Relaxed structures: NiS

The crystal structure of NiS was changed from R3m to zinc blende, rocksalt or P63/mmc. The composition was held, and the atoms and the lattice relaxed within each structure's symmetry.

NiS (R3m), relaxed in PBEsol (VASP):
{"group": "R3m", "cell": {"a": 9.414, "c": 3.093}, "sites": [["Ni", "9b", 0.1763, 0.0881, 0.4854], ["S", "9b", 0.1086, 0.5543, 0.6731]]}

NiS (R3m), relaxed in LDA (Quantum ESPRESSO):
{"group": "R3m", "cell": {"a": 9.319, "c": 3.071}, "sites": [["Ni", "9b", 0.1762, 0.0881, 0.4857], ["S", "9b", 0.1084, 0.5542, 0.6728]]}

NiS (F-43m), relaxed in PBEsol (VASP):
{"group": "F-43m", "cell": {"a": 4.966}, "sites": [["Ni", "4a", 0, 0, 0], ["S", "4d", 0.25, 0.25, 0.75]]}

NiS (F-43m), relaxed in LDA (Quantum ESPRESSO):
{"group": "F-43m", "cell": {"a": 4.919}, "sites": [["Ni", "4a", 0, 0, 0], ["S", "4d", 0.25, 0.25, 0.75]]}

NiS (Fm-3m), relaxed in PBEsol (VASP):
{"group": "Fm-3m", "cell": {"a": 4.655}, "sites": [["Ni", "4a", 0, 0, 0], ["S", "4b", 0, 0, 0.5]]}

NiS (Fm-3m), relaxed in LDA (Quantum ESPRESSO):
{"group": "Fm-3m", "cell": {"a": 4.611}, "sites": [["Ni", "4a", 0, 0, 0], ["S", "4b", 0, 0, 0.5]]}

NiS (P63/mmc), relaxed in LDA (Quantum ESPRESSO):
{"group": "P6_3/mmc", "cell": {"a": 3.382, "c": 5.015}, "sites": [["Ni", "2a", 0, 0, 0], ["S", "2d", "1/3", "2/3", 0.75]]}
